Relaxed structures: Hf2ZrS6

Sheets with different numbers of (0001) layers were taken from layered Hf2ZrS6, stacked as in the bulk. Each sheet stands free in vacuum, and its atoms and in-plane lattice relaxed.

Hf2ZrS6 (P-31m), relaxed in PBE+D3(BJ) (VASP):
{"group": "P-31m", "cell": {"a": 6.252, "c": 5.742}, "sites": [["Hf", "2c", "1/3", "2/3", 0], ["S", "6k", 0, 0.3361, 0.7463], ["Zr", "1a", 0, 0, 0]]}

A sheet of Hf2ZrS6 (P-31m), 1 layer, relaxed in PBE+D3(BJ) (VASP):
9
Lattice="6.2729 0 0 -3.1365 5.4325 0 0 0 15.9132" pbc="T T F"
S 2.108 0 6.5
S -1.054 1.826 6.5
S 2.082 3.607 6.5
Zr 0 0 7.957
Hf 3.136 1.811 7.957
Hf 0 3.622 7.957
S 4.165 0 9.413
S 1.054 1.826 9.413
S -2.082 3.607 9.413

A sheet of Hf2ZrS6 (P-31m), 2 layers, relaxed in PBE+D3(BJ) (VASP):
18
Lattice="6.2625 0 0 -3.1313 5.4235 0 0 0 21.6553" pbc="T T F"
S 2.104 0 6.483
S -1.052 1.822 6.483
S 2.079 3.602 6.483
Zr 0 0 7.946
Hf 3.131 1.808 7.939
Hf 0 3.616 7.939
S 4.157 0 9.397
S 1.053 1.824 9.397
S -2.078 3.6 9.397
S 2.106 0 12.259
S -1.053 1.824 12.259
S 2.078 3.6 12.259
Zr 0 0 13.709
Hf 3.131 1.808 13.717
Hf 0 3.616 13.717
S 4.159 0 15.173
S 1.052 1.822 15.173
S -2.079 3.602 15.173

A sheet of Hf2ZrS6 (P-31m), 4 layers, relaxed in PBE+D3(BJ) (VASP):
36
Lattice="6.2569 0 0 -3.1285 5.4187 0 0 0 33.1395" pbc="T T F"
S 2.102 0 6.489
S -1.051 1.82 6.489
S 2.078 3.599 6.489
Hf 3.128 1.806 7.946
Hf 0 3.612 7.946
Zr 0 0 7.954
S 4.153 0 9.405
S 1.052 1.822 9.405
S -2.076 3.596 9.405
S 2.103 0 12.245
S -1.051 1.821 12.245
S 2.077 3.598 12.245
Zr 0 0 13.701
Hf 3.128 1.806 13.701
Hf 0 3.612 13.701
S 4.154 0 15.157
S 1.051 1.821 15.157
S -2.077 3.597 15.157
S 2.103 0 17.983
S -1.051 1.821 17.983
S 2.077 3.597 17.983
Zr 0 0 19.438
Hf 3.128 1.806 19.439
Hf 0 3.612 19.439
S 4.154 0 20.894
S 1.051 1.821 20.894
S -2.077 3.598 20.894
S 2.104 0 23.734
S -1.052 1.822 23.734
S 2.076 3.596 23.734
Zr 0 0 25.186
Hf 3.128 1.806 25.193
Hf 0 3.612 25.193
S 4.155 0 26.651
S 1.051 1.82 26.651
S -2.078 3.599 26.651
